Cu2ZnZrTe4 (I-4)

Cu2ZnZrTe4 was modelled from Cu2ZnSnS4 (I-4) by replacing S by Te, then replacing Sn by Zr.

The geometry is from r2SCAN (our DFT code, 500 eV cutoff) under symmetry constraints. Single-point runs followed with the hybrid HSE06 (our DFT code). Values from PBEsol (VASP) and the machine-learned potential MACE-MPA-0 follow a separate relaxation.

Computing times, on virtual CPUs of a shared Intel Xeon (Granite Rapids) server
Method | k-points | One run
r2SCAN (our DFT code) | 9×9×9 | 1.9 min on 8 CPUs
PBEsol (VASP) | 9×9×9 | not given
HSE06 (our DFT code) | 5×5×5 | 2.5 min on 8 CPUs
MACE-MPA-0 | n/a | under 1 s on 1 CPU
One run is the wall time to compute the 8-atom cell from scratch, at fixed geometry with those k-points, plus any analysis of its bands, orbitals and charges, which differs between methods.

Spin-orbit coupling is left out of the properties listed below, though the crystal holds Te.

Tetragonal, I-4 (No. 82), with a = 6.120 Å, c = 12.294 Å
Te 8g (0.233, 0.242, 0.1292)
Cu 2a (0, 0, 0), 2c (0, 1/2, 1/4)
Zn 2d (1/2, 0, 1/4)
Zr 2b (0, 0, 1/2)

Zr has 4 Te at 2.77 Å; Zn has 4 Te at 2.66 Å; Cu has 4 Te at 2.60 Å.

Property | Method and value
Band gap (eV) | r2SCAN gives 0.70, HSE06 gives 1.26, PBEsol gives 0.47
Formation energy (eV/atom) | r2SCAN gives −0.437, PBEsol gives −0.273, MACE-MPA-0 gives −0.335
Volume per atom (Å³) | r2SCAN gives 28.78, PBEsol gives 27.96, MACE-MPA-0 gives 29.89
Bulk modulus (GPa) | MACE-MPA-0 gives 43
Harmonic-mean electron mass (m_e) | r2SCAN gives 0.482
Harmonic-mean hole mass (m_e) | r2SCAN gives 0.50

In r2SCAN the gap is indirect; the valence edge is mainly Te p and Cu d; the conduction edge is mainly Zr d.

At 0 K, MACE-MPA-0 finds no imaginary vibration in a supercell of 64 atoms.